Crystal record: NbOBr3 (C2/m)

NbOBr3 was built from PaOBr3 (C2/m) by replacing Pa by Nb.

How was it computed?
The geometry is from r2SCAN+D3(BJ) (our DFT code, 500 eV cutoff) under symmetry constraints. Single-point runs followed with the hybrid HSE06 (our DFT code) and optB88-vdW (VASP). Values from rVV10 (our DFT code) follow a separate relaxation.

Computing times, on virtual CPUs of a shared Intel Xeon (Granite Rapids) server
Method | k-points | One run
r2SCAN+D3(BJ) (our DFT code) | 8×8×4 | 3.2 min on 2 CPUs
rVV10 (our DFT code) | 8×8×4 | 2.5 min on 1 CPU
optB88-vdW (VASP) | 8×8×4 | not given
r2SCAN (our DFT code) | 8×8×4 | 2.7 min on 1 CPU
HSE06 (our DFT code) | 5×5×2 | 3.6 min on 6 CPUs
One run is the wall time to compute the 10-atom cell from scratch, at fixed geometry with those k-points, plus any analysis of its bands, orbitals and charges, which differs between methods.

The formation energy's elemental references include the Br2 molecule.

What does the calculation predict?
Band gap (eV): r2SCAN+D3(BJ) gives 1.61, HSE06 gives 2.20, rVV10 gives 1.26, optB88-vdW gives 1.35
Formation energy (eV/atom): r2SCAN+D3(BJ) gives −1.718, rVV10 gives −1.673
Volume per atom (Å³): r2SCAN+D3(BJ) gives 24.69, rVV10 gives 24.85
Bulk modulus (GPa): rVV10 gives 26
Harmonic-mean electron mass (m_e): r2SCAN+D3(BJ) gives 2.069, rVV10 gives 1.810
Shear modulus (GPa): rVV10 gives 12
Highest TO phonon at Γ (cm⁻¹): r2SCAN+D3(BJ) gives 790, rVV10 gives 750

In r2SCAN+D3(BJ) the gap is indirect; the valence edge is mainly Br p; the conduction edge is mainly Nb d.

What is known of its stability?
At 0 K, r2SCAN+D3(BJ) finds no imaginary vibration at the zone centre.

Where are the atoms?
The crystal is monoclinic, C2/m (No. 12), with a = 16.277 Å, b = 3.707 Å, c = 9.335 Å, β = 118.7°. Its sites are O 4i (0.2650, 0, 0.578); Br 4i (0.0498, 0, 0.251), 4i (0.3754, 0, 0.355), 4i (0.6711, 0, 0.080); Nb 4i (0.2174, 0, 0.329). Nb has 4 Br at 2.46 to 2.78 and 3 O at 2.01 to 2.07 Å.